Relaxed structures: HgTlCl

Films of HgTlCl with (100) faces were cut to different thicknesses. Each has the bulk's composition, and bare surfaces. Indices refer to the conventional cell of the ordered crystal (P4/nmm). The in-plane lattice was held at the bulk's, and all atoms relaxed.

HgTlCl (P4/nmm), relaxed in PBEsol (Quantum ESPRESSO):
{"group": "P4/nmm", "origin": 2, "cell": {"a": 4.364, "c": 8.852}, "sites": [["Cl", "2c", 0.25, 0.25, 0.6426], ["Hg", "2a", 0.25, 0.75, 0], ["Tl", "2c", 0.25, 0.25, 0.3095]]}

HgTlCl (P4/nmm), relaxed in r2SCAN+SOC (our DFT code):
{"group": "P4/nmm", "origin": 2, "cell": {"a": 4.418, "c": 9.126}, "sites": [["Cl", "2c", 0.25, 0.25, 0.6371], ["Hg", "2a", 0.25, 0.75, 0], ["Tl", "2c", 0.25, 0.25, 0.3125]]}

The (100) surface of HgTlCl (P4/nmm), 4.4 Å film, relaxed in r2SCAN (our DFT code) (doubtful):
6
Lattice="4.4588 0 0 0 9.1104 0 0 0 15.1808" pbc="T T F"
Hg 3.344 9.011 6.389
Tl 1.115 2.934 6.619
Cl 1.115 5.881 6.679
Cl 3.344 3.23 8.502
Tl 3.344 6.177 8.562
Hg 1.115 0.099 8.791

The (100) surface of HgTlCl (P4/nmm), 4.4 Å film, relaxed in PBEsol (Quantum ESPRESSO):
6
Lattice="4.3638 0 0 0 8.8515 0 0 0 15.1808" pbc="T T F"
Hg 3.273 8.843 6.446
Cl 1.091 5.71 6.602
Tl 1.091 2.794 6.704
Tl 3.273 6.057 8.477
Cl 3.273 3.142 8.579
Hg 1.091 0.008 8.734

The (100) surface of HgTlCl (P4/nmm), 4.4 Å film, relaxed in r2SCAN+SOC (our DFT code):
6
Lattice="4.4182 0 0 0 9.1273 0 0 0 15.1808" pbc="T T F"
Hg 3.314 9.054 6.433
Tl 1.105 2.933 6.636
Cl 1.105 5.874 6.662
Cl 3.314 3.253 8.518
Tl 3.314 6.195 8.545
Hg 1.105 0.073 8.748

The (100) surface of HgTlCl (P4/nmm), 6.5 Å film, relaxed in r2SCAN (our DFT code):
9
Lattice="4.4588 0 0 0 9.1104 0 0 0 17.3616" pbc="T T F"
Hg 3.344 9.032 6.243
Tl 1.115 2.981 6.561
Cl 1.115 5.741 6.608
Hg 1.115 0.056 8.681
Cl 3.344 3.156 8.681
Tl 3.344 6.375 8.681
Tl 1.115 2.981 10.8
Cl 1.115 5.741 10.754
Hg 3.344 9.032 11.118

The (100) surface of HgTlCl (P4/nmm), 6.5 Å film, relaxed in PBEsol (Quantum ESPRESSO):
9
Lattice="4.3638 0 0 0 8.8515 0 0 0 17.3616" pbc="T T F"
Hg 3.273 0.019 6.382
Tl 1.091 2.83 6.598
Cl 1.091 5.573 6.633
Hg 1.091 0.025 8.681
Cl 3.273 3.041 8.681
Tl 3.273 6.203 8.681
Cl 1.091 5.573 10.729
Tl 1.091 2.83 10.764
Hg 3.273 0.019 10.979

The (100) surface of HgTlCl (P4/nmm), 6.5 Å film, relaxed in r2SCAN+SOC (our DFT code):
9
Lattice="4.4182 0 0 0 9.1273 0 0 0 17.3616" pbc="T T F"
Hg 3.314 9.09 6.329
Tl 1.105 2.978 6.561
Cl 1.105 5.718 6.614
Hg 1.105 0.056 8.681
Cl 3.314 3.167 8.681
Tl 3.314 6.386 8.681
Cl 1.105 5.718 10.748
Tl 1.105 2.978 10.8
Hg 3.314 9.09 11.032

The (100) surface of HgTlCl (P4/nmm), 8.7 Å film, relaxed in r2SCAN (our DFT code) (doubtful):
12
Lattice="4.4588 0 0 0 9.1104 0 0 0 19.5424" pbc="T T F"
Hg 3.344 9.055 6.141
Cl 1.115 5.811 6.531
Tl 1.115 2.961 6.569
Tl 3.344 6.3 8.491
Hg 1.115 0.048 8.576
Cl 3.344 3.24 8.56
Cl 1.115 5.871 10.983
Hg 3.344 9.063 10.967
Tl 1.115 2.811 11.051
Cl 3.344 3.3 13.011
Tl 3.344 6.149 12.973
Hg 1.115 0.055 13.402

The (100) surface of HgTlCl (P4/nmm), 8.7 Å film, relaxed in PBEsol (Quantum ESPRESSO):
12
Lattice="4.3638 0 0 0 8.8515 0 0 0 19.5424" pbc="T T F"
Hg 3.273 0.06 6.329
Cl 1.091 5.634 6.525
Tl 1.091 2.813 6.667
Tl 3.273 6.147 8.46
Cl 3.273 3.136 8.642
Hg 1.091 0.031 8.651
Cl 1.091 5.716 10.9
Hg 3.273 8.821 10.891
Tl 1.091 2.705 11.082
Tl 3.273 6.038 12.875
Cl 3.273 3.218 13.017
Hg 1.091 8.791 13.214

The (100) surface of HgTlCl (P4/nmm), 8.7 Å film, relaxed in r2SCAN+SOC (our DFT code):
12
Lattice="4.4182 0 0 0 9.1273 0 0 0 19.5424" pbc="T T F"
Hg 3.314 9.124 6.262
Cl 1.105 5.786 6.518
Tl 1.105 2.95 6.597
Tl 3.314 6.315 8.462
Hg 1.105 0.053 8.618
Cl 3.314 3.269 8.581
Hg 3.314 9.074 10.924
Cl 1.105 5.858 10.961
Tl 1.105 2.812 11.08
Tl 3.314 6.177 12.946
Cl 3.314 3.341 13.024
Hg 1.105 0.003 13.281

The (100) surface of HgTlCl (P4/nmm), 10.9 Å film, relaxed in r2SCAN (our DFT code) (doubtful):
15
Lattice="4.4588 0 0 0 9.1104 0 0 0 21.7231" pbc="T T F"
Hg 3.344 9.012 6.063
Tl 1.115 2.978 6.503
Cl 1.115 5.789 6.539
Hg 1.115 0.035 8.471
Cl 3.344 3.2 8.543
Tl 3.344 6.319 8.558
Hg 3.344 0.001 10.862
Tl 1.115 2.882 10.862
Cl 1.115 5.769 10.862
Cl 3.344 3.2 13.18
Tl 3.344 6.319 13.166
Hg 1.115 0.035 13.252
Tl 1.115 2.978 15.221
Cl 1.115 5.789 15.184
Hg 3.344 9.012 15.66

The (100) surface of HgTlCl (P4/nmm), 10.9 Å film, relaxed in PBEsol (Quantum ESPRESSO):
15
Lattice="4.3638 0 0 0 8.8515 0 0 0 21.7231" pbc="T T F"
Hg 3.273 0.017 6.303
Tl 1.091 2.821 6.591
Cl 1.091 5.614 6.589
Hg 1.091 0.011 8.598
Cl 3.273 3.09 8.607
Tl 3.273 6.16 8.578
Tl 1.091 2.768 10.862
Cl 1.091 5.631 10.862
Hg 3.273 8.84 10.862
Hg 1.091 0.011 13.126
Cl 3.273 3.09 13.116
Tl 3.273 6.16 13.145
Tl 1.091 2.821 15.132
Cl 1.091 5.614 15.134
Hg 3.273 0.017 15.42

The (100) surface of HgTlCl (P4/nmm), 10.9 Å film, relaxed in r2SCAN+SOC (our DFT code):
15
Lattice="4.4182 0 0 0 9.1273 0 0 0 21.7231" pbc="T T F"
Hg 3.314 9.081 6.21
Tl 1.105 2.972 6.518
Cl 1.105 5.767 6.552
Hg 1.105 0.033 8.542
Cl 3.314 3.22 8.554
Tl 3.314 6.334 8.557
Tl 1.105 2.88 10.862
Cl 1.105 5.742 10.862
Hg 3.314 9.124 10.862
Hg 1.105 0.033 13.181
Cl 3.314 3.22 13.17
Tl 3.314 6.334 13.166
Tl 1.105 2.972 15.205
Cl 1.105 5.767 15.172
Hg 3.314 9.081 15.513
